Relaxed structures: Cs2NaAlF6

One point defect at a time was put into Cs2NaAlF6: F vacancy; Al vacancy; Na-on-Al antisite. The perfect cell has 40 atoms. Its lattice was held, and the atoms relaxed.

A neutral F vacancy in Cs2NaAlF6 (Fm-3m), 40-atom cell, spin-polarized, relaxed in r2SCAN:
{"group": "P4mm", "cell": {"a": 8.598, "c": 8.598}, "sites": [["Al", "1a", 0, 0, 0.4982], ["Al", "1b", 0.5, 0.5, 0.507], ["Al", "2c", 0, 0.5, 0.9994], ["Cs", "4d", 0.248, 0.248, 0.7505], ["Cs", "4d", 0.2514, 0.2514, 0.2498], ["F", "1a", 0, 0, 0.285], ["F", "1a", 0, 0, 0.712], ["F", "1b", 0.5, 0.5, 0.7183], ["F", "2c", 0, 0.5, 0.2131], ["F", "2c", 0, 0.5, 0.7857], ["F", "4e", 0, 0.2136, 0.4986], ["F", "4e", 0, 0.2863, 0.0001], ["F", "4f", 0.2132, 0.5, 0.9984], ["F", "4f", 0.2855, 0.5, 0.5039], ["Na", "1a", 0, 0, 0.0036], ["Na", "1b", 0.5, 0.5, 0.9873], ["Na", "2c", 0, 0.5, 0.5006]]}

A neutral F vacancy in Cs2NaAlF6 (Fm-3m), 40-atom cell, spin-polarized, relaxed in PBEsol:
{"group": "P4mm", "cell": {"a": 8.573, "c": 8.573}, "sites": [["Al", "1a", 0, 0, 0.4988], ["Al", "1b", 0.5, 0.5, 0.5068], ["Al", "2c", 0, 0.5, 0.9994], ["Cs", "4d", 0.2482, 0.2482, 0.7506], ["Cs", "4d", 0.2507, 0.2507, 0.2495], ["F", "1a", 0, 0, 0.2844], ["F", "1a", 0, 0, 0.714], ["F", "1b", 0.5, 0.5, 0.7191], ["F", "2c", 0, 0.5, 0.2143], ["F", "2c", 0, 0.5, 0.7845], ["F", "4e", 0, 0.2148, 0.4992], ["F", "4e", 0, 0.285, 0.9999], ["F", "4f", 0.2144, 0.5, 0.9986], ["F", "4f", 0.2845, 0.5, 0.5027], ["Na", "1a", 0, 0, 0.0027], ["Na", "1b", 0.5, 0.5, 0.9903], ["Na", "2c", 0, 0.5, 0.5003]]}

A neutral Al vacancy in Cs2NaAlF6 (Fm-3m), 40-atom cell, spin-polarized, relaxed in r2SCAN:
{"group": "Pm-3m", "cell": {"a": 8.598}, "sites": [["Al", "3d", 0, 0, 0.5], ["Cs", "8g", 0.2572, 0.2572, 0.2572], ["F", "6e", 0, 0, 0.2858], ["F", "6f", 0.2514, 0.5, 0.5], ["F", "12h", 0, 0.2125, 0.5], ["Na", "1a", 0, 0, 0], ["Na", "3c", 0, 0.5, 0.5]]}

A neutral Al vacancy in Cs2NaAlF6 (Fm-3m), 40-atom cell, spin-polarized, relaxed in PBEsol:
{"group": "Pm-3m", "cell": {"a": 8.573}, "sites": [["Al", "3d", 0, 0, 0.5], ["Cs", "8g", 0.2581, 0.2581, 0.2581], ["F", "6e", 0, 0, 0.285], ["F", "6f", 0.2523, 0.5, 0.5], ["F", "12h", 0, 0.2138, 0.5], ["Na", "1a", 0, 0, 0], ["Na", "3c", 0, 0.5, 0.5]]}

A neutral Na-on-Al antisite in Cs2NaAlF6 (Fm-3m), 40-atom cell, spin-polarized, relaxed in r2SCAN:
{"group": "Pm-3m", "cell": {"a": 8.598}, "sites": [["Al", "3d", 0, 0, 0.5], ["Cs", "8g", 0.2536, 0.2536, 0.2536], ["F", "6e", 0, 0, 0.2852], ["F", "6f", 0.2467, 0.5, 0.5], ["F", "12h", 0, 0.2119, 0.5], ["Na", "1a", 0, 0, 0], ["Na", "1b", 0.5, 0.5, 0.5], ["Na", "3c", 0, 0.5, 0.5]]}

A neutral Na-on-Al antisite in Cs2NaAlF6 (Fm-3m), 40-atom cell, spin-polarized, relaxed in PBEsol:
{"group": "Pm-3m", "cell": {"a": 8.573}, "sites": [["Al", "3d", 0, 0, 0.5], ["Cs", "8g", 0.2543, 0.2543, 0.2543], ["F", "6e", 0, 0, 0.2841], ["F", "6f", 0.2466, 0.5, 0.5], ["F", "12h", 0, 0.213, 0.5], ["Na", "1a", 0, 0, 0], ["Na", "1b", 0.5, 0.5, 0.5], ["Na", "3c", 0, 0.5, 0.5]]}
